Relaxed structures: Hg6Se4TeS

In Hg6Se4TeS, every Hg atom was replaced by Mg, Mn or Cd. Each began in the structure of Hg6Se4TeS, and the atoms and the lattice relaxed within its symmetry.

Hg6Se4TeS (Cm), relaxed in r2SCAN (our DFT code):
{"group": "Cm", "cell": {"a": 22.786, "b": 4.389, "c": 7.596, "beta": 109.36}, "sites": [["Hg", "2a", 0.0059, 0, 0.0125], ["Hg", "2a", 0.1672, 0.5, 0.0162], ["Hg", "2a", 0.1681, 0, 0.4801], ["Hg", "2a", 0.3293, 0, 0.9952], ["Hg", "2a", 0.3369, 0.5, 0.5106], ["Hg", "2a", 0.4925, 0, 0.4846], ["S", "2a", 0.126, 0, 0.1228], ["Se", "2a", 0.2922, 0.5, 0.1336], ["Se", "2a", 0.2923, 0, 0.6228], ["Se", "2a", 0.4563, 0, 0.1145], ["Se", "2a", 0.4596, 0.5, 0.6324], ["Te", "2a", 0.1237, 0.5, 0.6246]]}

Mn6Se4TeS (Cm), spin-polarized, relaxed in PBEsol (Quantum ESPRESSO):
{"group": "Cm", "cell": {"a": 21.362, "b": 4.099, "c": 7.147, "beta": 109.41}, "sites": [["Mn", "2a", 0.005, 0, 0.0055], ["Mn", "2a", 0.166, 0.5, 0.031], ["Mn", "2a", 0.1704, 0, 0.4702], ["Mn", "2a", 0.3323, 0, 0.0001], ["Mn", "2a", 0.3337, 0.5, 0.5011], ["Mn", "2a", 0.4925, 0, 0.489], ["S", "2a", 0.1244, 0, 0.1205], ["Se", "2a", 0.291, 0.5, 0.1289], ["Se", "2a", 0.2934, 0, 0.6264], ["Se", "2a", 0.4579, 0, 0.118], ["Se", "2a", 0.4579, 0.5, 0.6301], ["Te", "2a", 0.1255, 0.5, 0.6292]]}

Cd6Se4TeS (Cm), relaxed in PBEsol (Quantum ESPRESSO):
{"group": "Cm", "cell": {"a": 22.447, "b": 4.326, "c": 7.491, "beta": 109.4}, "sites": [["Cd", "2a", 0.0045, 0, 0.0077], ["Cd", "2a", 0.1668, 0.5, 0.0212], ["Cd", "2a", 0.169, 0, 0.4791], ["Cd", "2a", 0.3313, 0, 0.9973], ["Cd", "2a", 0.3351, 0.5, 0.5047], ["Cd", "2a", 0.493, 0, 0.4891], ["S", "2a", 0.1253, 0, 0.1222], ["Se", "2a", 0.2919, 0.5, 0.1302], ["Se", "2a", 0.2929, 0, 0.6236], ["Se", "2a", 0.4572, 0, 0.1172], ["Se", "2a", 0.4586, 0.5, 0.6312], ["Te", "2a", 0.1244, 0.5, 0.6265]]}

Cd6Se4TeS (Cm), held on the lattice of Hg6Se4TeS, relaxed in r2SCAN (our DFT code):
{"group": "Cm", "cell": {"a": 22.776, "b": 4.391, "c": 7.595, "beta": 109.31}, "sites": [["Cd", "2a", 0.0043, 0, 0.007], ["Cd", "2a", 0.1667, 0.5, 0.0205], ["Cd", "2a", 0.1691, 0, 0.4798], ["Cd", "2a", 0.3316, 0, 0.9975], ["Cd", "2a", 0.3349, 0.5, 0.5042], ["Cd", "2a", 0.4933, 0, 0.4903], ["S", "2a", 0.1253, 0, 0.1228], ["Se", "2a", 0.2918, 0.5, 0.1297], ["Se", "2a", 0.2929, 0, 0.6236], ["Se", "2a", 0.4574, 0, 0.1182], ["Se", "2a", 0.4582, 0.5, 0.6304], ["Te", "2a", 0.1244, 0.5, 0.6261]]}

Cd6Se4TeS (Cm), held on the lattice of Hg6Se4TeS, relaxed in PBEsol (Quantum ESPRESSO):
{"group": "Cm", "cell": {"a": 22.613, "b": 4.358, "c": 7.544, "beta": 109.32}, "sites": [["Cd", "2a", 0.0044, 0, 0.0072], ["Cd", "2a", 0.1667, 0.5, 0.0208], ["Cd", "2a", 0.169, 0, 0.4793], ["Cd", "2a", 0.3316, 0, 0.9974], ["Cd", "2a", 0.335, 0.5, 0.5042], ["Cd", "2a", 0.4933, 0, 0.4899], ["S", "2a", 0.1252, 0, 0.1227], ["Se", "2a", 0.2918, 0.5, 0.1298], ["Se", "2a", 0.2928, 0, 0.6235], ["Se", "2a", 0.4574, 0, 0.1181], ["Se", "2a", 0.4584, 0.5, 0.6307], ["Te", "2a", 0.1244, 0.5, 0.6264]]}
